AlIn3P2O10 (P1)

AlIn3P2O10 was derived from In2PO5 (P-1) by replacing 25% of the In by Al in an ordered pattern.

Method
Structure relaxed by r2SCAN in the program VASP. Also run on that structure: the hybrid HSE06@PBE (GPAW). Relaxed separately: PBEsol (VASP).

Computing times, on virtual CPUs of a shared server
Method | k-points | One run
r2SCAN (VASP) | 5×4×4 | not given
PBEsol (VASP) | 5×4×4 | not given
r2SCAN+rVV10 (VASP) | 5×4×4 | not given
HSE06@PBE (GPAW) | 3×2×2 | 3 min on 4 CPUs
One run is the wall time to compute the 16-atom cell from scratch, at fixed geometry with those k-points, plus any analysis of its bands, orbitals and charges, which differs between methods.

The HSE06@PBE k-mesh misses a band edge, which was reached by a step of 0.10 eV along the r2SCAN bands. The formation energy's elemental references include orthorhombic P.

Structure
The crystal is triclinic (P1). Its primitive cell in fractional coordinates:
a, b, c = 5.069, 6.562, 6.929 Å; α, β, γ = 108.42°, 105.04°, 103.52°
O 0.3943 0.1947 0.5594
O 0.5976 0.8111 0.4306
O 0.9198 0.2723 0.4409
O 0.0598 0.7366 0.5599
O 0.2587 0.3217 0.2495
O 0.7093 0.6884 0.7484
O 0.9879 0.9243 0.2093
O 0.977 0.0841 0.7889
O 0.2653 0.609 0.9763
O 0.7353 0.4777 0.0221
P 0.1473 0.1825 0.3734
P 0.8352 0.8306 0.6271
Al 0.627 0.721 0.9985
In 0.4654 0.1371 0.0111
In 0.1585 0.6367 0.2677
In 0.8616 0.3723 0.7368

Properties
Band gap (eV): r2SCAN gives 2.96, HSE06@PBE gives 3.51, PBEsol gives 2.48
Formation energy (eV/atom): r2SCAN gives −2.270, PBEsol gives −2.090
Volume per atom (Å³): r2SCAN gives 12.39, PBEsol gives 12.35

In r2SCAN the gap is indirect; the valence edge is mainly In s and O p; the conduction edge is mainly In s, O p and O s.

Stability
At 0 K, the machine-learned potential SevenNet-l3i5+D3(BJ) finds no imaginary vibration in a supercell of 32 atoms.